Relaxed structures: CaZn2TeO6

In CaZn2TeO6, every Te atom was replaced by S, Se or W. Each began in the structure of CaZn2TeO6, and the atoms and the lattice relaxed within its symmetry.

CaZn2TeO6 (R3), relaxed in r2SCAN+D3(BJ):
{"group": "R3", "cell": {"a": 5.313, "c": 14.327}, "sites": [["Ca", "3a", 0, 0, 0.0001], ["O", "9b", 0.0279, 0.3504, 0.1085], ["O", "9b", 0.0638, 0.6898, 0.2635], ["Te", "3a", 0, 0, 0.5116], ["Zn", "3a", 0, 0, 0.2167], ["Zn", "3a", 0, 0, 0.7247]]}

CaZn2SO6 (R-3), relaxed in PBEsol:
{"group": "R-3", "cell": {"a": 4.975, "c": 15.38}, "sites": [["Ca", "3b", 0, 0, 0.5], ["O", "18f", 0.0272, 0.2905, 0.0636], ["S", "3a", 0, 0, 0], ["Zn", "6c", 0, 0, 0.3024]]}

CaZn2SO6 (R-3), relaxed in r2SCAN+D3(BJ):
{"group": "R-3", "cell": {"a": 4.97, "c": 15.281}, "sites": [["Ca", "3b", 0, 0, 0.5], ["O", "18f", 0.0272, 0.2899, 0.0636], ["S", "3a", 0, 0, 0], ["Zn", "6c", 0, 0, 0.3011]]}

CaZn2SeO6 (R3), relaxed in PBEsol:
{"group": "R3", "cell": {"a": 5.207, "c": 14.036}, "sites": [["Ca", "3a", 0, 0, 0.0007], ["O", "9b", 0.0133, 0.3021, 0.556], ["O", "9b", 0.0194, 0.737, 0.4056], ["Se", "3a", 0, 0, 0.4857], ["Zn", "3a", 0, 0, 0.2723], ["Zn", "3a", 0, 0, 0.7873]]}

CaZn2SeO6 (R3), relaxed in r2SCAN+D3(BJ):
{"group": "R3", "cell": {"a": 5.196, "c": 13.979}, "sites": [["Ca", "3a", 0, 0, 0.9996], ["O", "9b", 0.0455, 0.3669, 0.1108], ["O", "9b", 0.0711, 0.6859, 0.2609], ["Se", "3a", 0, 0, 0.5141], ["Zn", "3a", 0, 0, 0.2134], ["Zn", "3a", 0, 0, 0.7271]]}

CaZn2WO6 (R3), relaxed in PBEsol:
{"group": "R3", "cell": {"a": 5.365, "c": 14.207}, "sites": [["Ca", "3a", 0, 0, 0.9975], ["O", "9b", 0.018, 0.7312, 0.4032], ["O", "9b", 0.0368, 0.3629, 0.2301], ["W", "3a", 0, 0, 0.4992], ["Zn", "3a", 0, 0, 0.2899], ["Zn", "3a", 0, 0, 0.7441]]}

CaZn2WO6 (R3), relaxed in r2SCAN+D3(BJ):
{"group": "R3", "cell": {"a": 5.357, "c": 14.189}, "sites": [["Ca", "3a", 0, 0, 0.9979], ["O", "9b", 0.019, 0.7321, 0.403], ["O", "9b", 0.0352, 0.3627, 0.2292], ["W", "3a", 0, 0, 0.4989], ["Zn", "3a", 0, 0, 0.2893], ["Zn", "3a", 0, 0, 0.7478]]}

CaZn2SeO6 (R-3), held on the lattice of CaZn2TeO6, relaxed in r2SCAN:
{"group": "R-3", "cell": {"a": 5.33, "c": 14.398}, "sites": [["Ca", "3b", 0, 0, 0.5], ["O", "18f", 0.0044, 0.2858, 0.0711], ["Se", "3a", 0, 0, 0], ["Zn", "6c", 0, 0, 0.2797]]}

CaZn2SeO6 (R-3), held on the lattice of CaZn2TeO6, relaxed in PBEsol:
{"group": "R-3", "cell": {"a": 5.326, "c": 14.38}, "sites": [["Ca", "3b", 0, 0, 0.5], ["O", "18f", 0.0056, 0.2883, 0.0713], ["Se", "3a", 0, 0, 0], ["Zn", "6c", 0, 0, 0.2823]]}

CaZn2SeO6 (R-3), held on the lattice of CaZn2TeO6, relaxed in r2SCAN+D3(BJ):
{"group": "R-3", "cell": {"a": 5.313, "c": 14.326}, "sites": [["Ca", "3b", 0, 0, 0.5], ["O", "18f", 0.0048, 0.2859, 0.0715], ["Se", "3a", 0, 0, 0], ["Zn", "6c", 0, 0, 0.2788]]}
